Relaxed structures: MgTi2Mo

In MgTi2Mo, every Mg atom was replaced by Zn, Cd or In. Each began in the structure of MgTi2Mo, and the atoms and the lattice relaxed within its symmetry.

MgTi2Mo (P4/mmm), relaxed in WC (Quantum ESPRESSO):
{"group": "P4/mmm", "cell": {"a": 3.218, "c": 6.692}, "sites": [["Mg", "1a", 0, 0, 0], ["Mo", "1b", 0, 0, 0.5], ["Ti", "2h", 0.5, 0.5, 0.2913]]}

MgTi2Mo (P4/mmm), relaxed in vdW-DF3-opt2 (Quantum ESPRESSO):
{"group": "P4/mmm", "cell": {"a": 3.231, "c": 6.666}, "sites": [["Mg", "1a", 0, 0, 0], ["Mo", "1b", 0, 0, 0.5], ["Ti", "2h", 0.5, 0.5, 0.2893]]}

MgTi2Mo (P4/mmm), relaxed in r2SCAN (our DFT code):
{"group": "P4/mmm", "cell": {"a": 3.241, "c": 6.753}, "sites": [["Mg", "1a", 0, 0, 0], ["Mo", "1b", 0, 0, 0.5], ["Ti", "2h", 0.5, 0.5, 0.2912]]}

MgTi2Mo (P4/mmm), relaxed in LDA (SIESTA):
{"group": "P4/mmm", "cell": {"a": 3.197, "c": 6.584}, "sites": [["Mg", "1a", 0, 0, 0], ["Mo", "1b", 0, 0, 0.5], ["Ti", "2h", 0.5, 0.5, 0.2896]]}

ZnTi2Mo (P4/mmm), relaxed in WC (Quantum ESPRESSO):
{"group": "P4/mmm", "cell": {"a": 3.204, "c": 5.952}, "sites": [["Mo", "1b", 0, 0, 0.5], ["Ti", "2h", 0.5, 0.5, 0.2609], ["Zn", "1a", 0, 0, 0]]}

ZnTi2Mo (P4/mmm), relaxed in vdW-DF3-opt2 (Quantum ESPRESSO):
{"group": "P4/mmm", "cell": {"a": 3.218, "c": 5.953}, "sites": [["Mo", "1b", 0, 0, 0.5], ["Ti", "2h", 0.5, 0.5, 0.2606], ["Zn", "1a", 0, 0, 0]]}

ZnTi2Mo (P4/mmm), relaxed in r2SCAN (our DFT code):
{"group": "P4/mmm", "cell": {"a": 3.224, "c": 6.029}, "sites": [["Mo", "1b", 0, 0, 0.5], ["Ti", "2h", 0.5, 0.5, 0.2625], ["Zn", "1a", 0, 0, 0]]}

ZnTi2Mo (P4/mmm), relaxed in LDA (SIESTA):
{"group": "P4/mmm", "cell": {"a": 3.172, "c": 5.898}, "sites": [["Mo", "1b", 0, 0, 0.5], ["Ti", "2h", 0.5, 0.5, 0.2596], ["Zn", "1a", 0, 0, 0]]}

CdTi2Mo (P4/mmm), relaxed in PBEsol (our DFT code):
{"group": "P4/mmm", "cell": {"a": 3.218, "c": 6.475}, "sites": [["Cd", "1a", 0, 0, 0], ["Mo", "1b", 0, 0, 0.5], ["Ti", "2h", 0.5, 0.5, 0.2829]]}

CdTi2Mo (P4/mmm), relaxed in WC (Quantum ESPRESSO):
{"group": "P4/mmm", "cell": {"a": 3.22, "c": 6.482}, "sites": [["Cd", "1a", 0, 0, 0], ["Mo", "1b", 0, 0, 0.5], ["Ti", "2h", 0.5, 0.5, 0.2831]]}

CdTi2Mo (P4/mmm), relaxed in vdW-DF3-opt2 (Quantum ESPRESSO):
{"group": "P4/mmm", "cell": {"a": 3.233, "c": 6.499}, "sites": [["Cd", "1a", 0, 0, 0], ["Mo", "1b", 0, 0, 0.5], ["Ti", "2h", 0.5, 0.5, 0.2826]]}

CdTi2Mo (P4/mmm), relaxed in LDA (SIESTA):
{"group": "P4/mmm", "cell": {"a": 3.197, "c": 6.392}, "sites": [["Cd", "1a", 0, 0, 0], ["Mo", "1b", 0, 0, 0.5], ["Ti", "2h", 0.5, 0.5, 0.2815]]}

InTi2Mo (P4/mmm), relaxed in WC (Quantum ESPRESSO):
{"group": "P4/mmm", "cell": {"a": 3.265, "c": 6.369}, "sites": [["In", "1a", 0, 0, 0], ["Mo", "1b", 0, 0, 0.5], ["Ti", "2h", 0.5, 0.5, 0.2809]]}

InTi2Mo (P4/mmm), relaxed in vdW-DF3-opt2 (Quantum ESPRESSO):
{"group": "P4/mmm", "cell": {"a": 3.276, "c": 6.387}, "sites": [["In", "1a", 0, 0, 0], ["Mo", "1b", 0, 0, 0.5], ["Ti", "2h", 0.5, 0.5, 0.2803]]}

InTi2Mo (P4/mmm), relaxed in r2SCAN (our DFT code):
{"group": "P4/mmm", "cell": {"a": 3.293, "c": 6.414}, "sites": [["In", "1a", 0, 0, 0], ["Mo", "1b", 0, 0, 0.5], ["Ti", "2h", 0.5, 0.5, 0.2811]]}

InTi2Mo (P4/mmm), relaxed in LDA (SIESTA):
{"group": "P4/mmm", "cell": {"a": 3.235, "c": 6.334}, "sites": [["In", "1a", 0, 0, 0], ["Mo", "1b", 0, 0, 0.5], ["Ti", "2h", 0.5, 0.5, 0.281]]}

CdTi2Mo (P4/mmm), held on the lattice of MgTi2Mo, relaxed in PBEsol (our DFT code):
{"group": "P4/mmm", "cell": {"a": 3.214, "c": 6.691}, "sites": [["Cd", "1a", 0, 0, 0], ["Mo", "1b", 0, 0, 0.5], ["Ti", "2h", 0.5, 0.5, 0.2873]]}

CdTi2Mo (P4/mmm), held on the lattice of MgTi2Mo, relaxed in WC (Quantum ESPRESSO):
{"group": "P4/mmm", "cell": {"a": 3.218, "c": 6.692}, "sites": [["Cd", "1a", 0, 0, 0], ["Mo", "1b", 0, 0, 0.5], ["Ti", "2h", 0.5, 0.5, 0.2872]]}

CdTi2Mo (P4/mmm), held on the lattice of MgTi2Mo, relaxed in vdW-DF3-opt2 (Quantum ESPRESSO):
{"group": "P4/mmm", "cell": {"a": 3.231, "c": 6.664}, "sites": [["Cd", "1a", 0, 0, 0], ["Mo", "1b", 0, 0, 0.5], ["Ti", "2h", 0.5, 0.5, 0.286]]}

CdTi2Mo (P4/mmm), held on the lattice of MgTi2Mo, relaxed in r2SCAN (our DFT code):
{"group": "P4/mmm", "cell": {"a": 3.242, "c": 6.753}, "sites": [["Cd", "1a", 0, 0, 0], ["Mo", "1b", 0, 0, 0.5], ["Ti", "2h", 0.5, 0.5, 0.2874]]}

CdTi2Mo (P4/mmm), held on the lattice of MgTi2Mo, relaxed in LDA (SIESTA):
{"group": "P4/mmm", "cell": {"a": 3.197, "c": 6.583}, "sites": [["Cd", "1a", 0, 0, 0], ["Mo", "1b", 0, 0, 0.5], ["Ti", "2h", 0.5, 0.5, 0.2852]]}
